La8Se11S (Pm)

This crystal was derived from La2S3 (Pnma) by replacing 91.7% of the S by Se in an ordered pattern.

How was it computed?
HSE06: hybrid DFT (our DFT code), gave the structure
r2SCAN: meta-GGA DFT (our DFT code), relaxed for itself

Computing times, on virtual CPUs of a shared AMD EPYC server
Method | k-points | One run
HSE06 (our DFT code) | 2×4×1 | 3.1 min on 2 CPUs
r2SCAN (our DFT code) | 3×5×2 | 2.4 min on 2 CPUs
One run is the wall time to compute the 20-atom cell from scratch, at fixed geometry with those k-points, plus any analysis of its bands, orbitals and charges, which differs between methods. Semilocal runs correct the energies, forces and stresses of HSE06 (our DFT code) for a coarse k-mesh, and a single run's time leaves them out.

The formation energy's elemental references include the S8 molecule. The HSE06 k-mesh is coarse, which can put its gap about 0.05 eV off.

What does the calculation predict?
Band gap (eV): HSE06 gives 1.32, r2SCAN gives 1.07
Formation energy (eV/atom): HSE06 gives −2.307, r2SCAN gives −2.365
Volume per atom (Å³): HSE06 gives 27.86, r2SCAN gives 28.14

In HSE06 the gap is direct. PBEsol in our DFT code disagrees on the band gap, giving 0.56 eV. LDA in the program VASP disagrees on the band gap, giving 0.62 eV.

What is known of its stability?
At 0 K, HSE06 finds no imaginary vibration at the zone centre.

Where are the atoms?
The crystal is monoclinic (Pm). Its primitive cell in POSCAR format:
La8Se11S
1.0
7.9029 0 -0.0003
0 4.2774 0
-0.0007 0 16.481
Se S La
11 1 8
Direct
0.5089 0.25 0.8902
0.4906 0.75 0.1076
0.9916 0.75 0.39
0.007 0.25 0.6104
0.6468 0.25 0.28
0.3518 0.75 0.7209
0.8559 0.75 0.7814
0.1472 0.25 0.2176
0.8741 0.25 0.0664
0.625 0.75 0.5682
0.3732 0.25 0.4323
0.1259 0.75 0.9335
0.6424 0.25 0.7053
0.357 0.75 0.2946
0.8575 0.75 0.2044
0.144 0.25 0.8004
0.7649 0.25 0.4566
0.2335 0.75 0.5443
0.7402 0.75 0.9562
0.2625 0.25 0.0395